Relaxed structures: CrB2

In CrB2, every Cr atom was replaced by Fe, Mo or Ta. Each began in the structure of CrB2, and the atoms and the lattice relaxed within its symmetry.

TaB2 (P6/mmm), held on the lattice of CrB2, relaxed in PBEsol (VASP):
{"group": "P6/mmm", "cell": {"a": 2.956, "c": 2.931}, "sites": [["B", "2d", "1/3", "2/3", 0.5], ["Ta", "1a", 0, 0, 0]]}

TaB2 (P6/mmm), held on the lattice of CrB2, relaxed in r2SCAN+rVV10 (VASP):
{"group": "P6/mmm", "cell": {"a": 2.982, "c": 3.054}, "sites": [["B", "2d", "1/3", "2/3", 0.5], ["Ta", "1a", 0, 0, 0]]}
